Crystal record: AuCu2Bi3 (P-3m1)

This crystal was derived from AuCu2Sn3 (P-3m1; itself made from SnCu by substitution) by replacing Sn by Bi.

We optimised the atoms and lattice with plane-wave PBEsol in GPAW, keeping the symmetry. For comparison we relaxed it with the machine-learned potential PET-OMat-S, LAK (VASP) and PW91 (VASP).

Computing times, on virtual CPUs of a shared server
Method | k-points | One run
PBEsol (GPAW) | 9×9×2 | 2.2 min on 8 CPUs
PW91 (VASP) | 9×9×2 | not given
LAK (VASP) | 9×9×2 | not given
PET-OMat-S | n/a | under 1 s on 1 CPU
One run is the wall time to compute the 12-atom cell from scratch, at fixed geometry with those k-points, plus any analysis of its bands, orbitals and charges, which differs between methods.

The density of states is a broadened average over interpolated bands, and can be 20% or more from the value at the Fermi level itself.

Trigonal, P-3m1 (No. 164), with a = 4.429 Å, c = 15.704 Å
Cu 2c (0, 0, 0.1590), 1a (0, 0, 0), 1b (0, 0, 1/2)
Bi 2d (2/3, 1/3, 0.2382), 2d (1/3, 2/3, 0.0806), 2d (1/3, 2/3, 0.4216)
Au 2c (0, 0, 0.3298)

At 0 K, PET-OMat-S finds no imaginary vibration in a supercell of 48 atoms. In PBEsol it is unstable against its elements.

Property | PBEsol | PET-OMat-S | LAK | PW91
Formation energy (eV/atom) | 0.022 | 0.061 | n/a | 0.036
Volume per atom (Å³) | 22.23 | 23.40 | 24.82 | 23.48
Bulk modulus (GPa) | n/a | 67 | n/a | n/a
Density of states within 0.4 eV of E_F (states/eV per atom) | 0.43 | n/a | 0.45 | 0.46

It has no band gap in PBEsol.